Relaxed structures: InGaP2

In InGaP2, one P atom in 16 was replaced by Si or S. All runs used one cell of 32 atoms, in which the atoms and the lattice relaxed.

Si substituting for P in InGaP2 (P-4m2), 1 in 16, relaxed in PBEsol (Quantum ESPRESSO):
{"group": "Fmm2", "cell": {"a": 15.94, "b": 15.959, "c": 11.42}, "sites": [["Ga", "8c", 0, 0.1243, 0.1253], ["Ga", "8c", 0, 0.1259, 0.6248], ["Ga", "16e", 0.2495, 0.1249, 0.6254], ["In", "8d", 0.1236, 0, 0.8757], ["In", "8d", 0.1249, 0, 0.3762], ["In", "16e", 0.1251, 0.249, 0.8742], ["P", "4a", 0, 0, 0.2402], ["P", "8b", 0.25, 0.25, 0.2392], ["P", "8c", 0, 0.2491, 0.2389], ["P", "8d", 0.2499, 0, 0.2403], ["P", "16e", 0.1253, 0.1262, 0.5093], ["P", "16e", 0.1255, 0.1248, 0.0115], ["Si", "4a", 0, 0, 0.7371]]}

S substituting for P in InGaP2 (P-4m2), 1 in 16, relaxed in PBEsol (Quantum ESPRESSO):
{"group": "Fmm2", "cell": {"a": 15.942, "b": 16.082, "c": 11.384}, "sites": [["Ga", "8c", 0, 0.1247, 0.126], ["Ga", "8c", 0, 0.13, 0.6218], ["Ga", "16e", 0.2499, 0.1253, 0.1252], ["In", "8d", 0.1252, 0, 0.3746], ["In", "8d", 0.1282, 0, 0.8793], ["In", "16e", 0.1254, 0.2495, 0.3755], ["P", "4a", 0, 0, 0.239], ["P", "8b", 0.25, 0.25, 0.239], ["P", "8c", 0, 0.2489, 0.2404], ["P", "8d", 0.2493, 0, 0.738], ["P", "16e", 0.1244, 0.1258, 0.0103], ["P", "16e", 0.1254, 0.1244, 0.5101], ["S", "4a", 0, 0, 0.7386]]}
